Relaxed structures: CdHgZnS3

In CdHgZnS3, every S atom was replaced by Se or Te. Each began in the structure of CdHgZnS3, and the atoms and the lattice relaxed within its symmetry.

CdHgZnS3 (P3m1), relaxed in PBEsol (VASP):
{"group": "P3m1", "cell": {"a": 4.009, "c": 9.95}, "sites": [["Cd", "1a", 0, 0, 0.9933], ["Hg", "1c", "2/3", "1/3", 0.3469], ["S", "1a", 0, 0, 0.245], ["S", "1b", "1/3", "2/3", 0.8986], ["S", "1c", "2/3", "1/3", 0.6002], ["Zn", "1b", "1/3", "2/3", 0.6661]]}

CdHgZnS3 (P3m1), relaxed in LDA (Quantum ESPRESSO):
{"group": "P3m1", "cell": {"a": 3.961, "c": 9.846}, "sites": [["Cd", "1a", 0, 0, 0.9933], ["Hg", "1c", "2/3", "1/3", 0.3475], ["S", "1a", 0, 0, 0.2445], ["S", "1b", "1/3", "2/3", 0.8982], ["S", "1c", "2/3", "1/3", 0.6005], ["Zn", "1b", "1/3", "2/3", 0.666]]}

CdHgZnSe3 (P3m1), relaxed in PBEsol (VASP):
{"group": "P3m1", "cell": {"a": 4.202, "c": 10.392}, "sites": [["Cd", "1a", 0, 0, 0.9937], ["Hg", "1c", "2/3", "1/3", 0.3454], ["Se", "1a", 0, 0, 0.246], ["Se", "1b", "1/3", "2/3", 0.9003], ["Se", "1c", "2/3", "1/3", 0.5991], ["Zn", "1b", "1/3", "2/3", 0.6655]]}

CdHgZnTe3 (P3m1), relaxed in PBEsol (VASP):
{"group": "P3m1", "cell": {"a": 4.494, "c": 11.045}, "sites": [["Cd", "1a", 0, 0, 0.9952], ["Hg", "1c", "2/3", "1/3", 0.3426], ["Te", "1a", 0, 0, 0.2482], ["Te", "1b", "1/3", "2/3", 0.903], ["Te", "1c", "2/3", "1/3", 0.5963], ["Zn", "1b", "1/3", "2/3", 0.6647]]}

CdHgZnSe3 (P3m1), held on the lattice of CdHgZnS3, relaxed in PBEsol (VASP):
{"group": "P3m1", "cell": {"a": 4.009, "c": 9.95}, "sites": [["Cd", "1a", 0, 0, 0.9941], ["Hg", "1c", "2/3", "1/3", 0.3496], ["Se", "1a", 0, 0, 0.2448], ["Se", "1b", "1/3", "2/3", 0.8972], ["Se", "1c", "2/3", "1/3", 0.6027], ["Zn", "1b", "1/3", "2/3", 0.6616]]}

CdHgZnSe3 (P3m1), held on the lattice of CdHgZnS3, relaxed in LDA (Quantum ESPRESSO):
{"group": "P3m1", "cell": {"a": 3.961, "c": 9.847}, "sites": [["Cd", "1a", 0, 0, 0.9941], ["Hg", "1c", "2/3", "1/3", 0.3503], ["Se", "1a", 0, 0, 0.2443], ["Se", "1b", "1/3", "2/3", 0.8967], ["Se", "1c", "2/3", "1/3", 0.6032], ["Zn", "1b", "1/3", "2/3", 0.6613]]}
